Trigonal CsInPb2F6 from first principles

This crystal was built from CsTlPb2F6 (R3; itself made from CsPbF3 by substitution) by replacing Tl by In.

The geometry is from PBE (VASP, 520 eV cutoff) under symmetry constraints. Single-point runs followed with the hybrid HSE06@PBE (GPAW). Values from the machine-learned potential SevenNet-0 and LAK (VASP) follow a separate relaxation.

Computing times, on virtual CPUs of a shared server
Method | k-points | One run
PBE (VASP) | 5×5×5 | not given
LAK (VASP) | 5×5×5 | not given
HSE06@PBE (GPAW) | 3×3×3 | 3 min on 4 CPUs
SevenNet-0 | n/a | under 1 s on 1 CPU
One run is the wall time to compute the 10-atom cell from scratch, at fixed geometry with those k-points, plus any analysis of its bands, orbitals and charges, which differs between methods.

The HSE06@PBE k-mesh misses a band edge, which was reached by a step of 0.15 eV along the PBE bands. Spin-orbit coupling is left out of the properties listed below, though the crystal holds Pb. In PBE, the conduction edge lies off the points of symmetry and was only roughly located, which at times puts the electron mass 10% or more off.

The crystal is trigonal (R3). Its primitive cell in fractional coordinates:
a, b, c = 6.71, 6.71, 6.71 Å; α, β, γ = 62.54°, 62.54°, 62.54°
F 0.1744 0.2942 0.8288
F 0.2942 0.8288 0.1744
F 0.8288 0.1744 0.2942
F 0.7771 0.6915 0.2775
F 0.2775 0.7771 0.6915
F 0.6915 0.2775 0.7771
Cs 0.7383 0.7383 0.7383
In 0.2104 0.2104 0.2104
Pb 0.9874 0.9874 0.9874
Pb 0.4908 0.4908 0.4908

Cs has 6 F at 3.12 to 3.13 Å; In has 3 F at 2.46 Å; Pb has 6 F at 2.37 to 2.60 Å.

At 0 K, SevenNet-0 finds no imaginary vibration in a supercell of 80 atoms.

Property | Method and value
Band gap (eV) | PBE gives 3.60, HSE06@PBE gives 4.53, LAK gives 3.63
Formation energy (eV/atom) | PBE gives −2.296, SevenNet-0 gives −2.273
Volume per atom (Å³) | PBE gives 22.58, SevenNet-0 gives 22.87, LAK gives 20.86
Bulk modulus (GPa) | SevenNet-0 gives 17
Harmonic-mean electron mass (m_e) | PBE gives 0.861
Shear modulus (GPa) | SevenNet-0 gives 6
Debye temperature from elasticity (K) | SevenNet-0 gives 120

In PBE the valence edge is mainly In s and F p.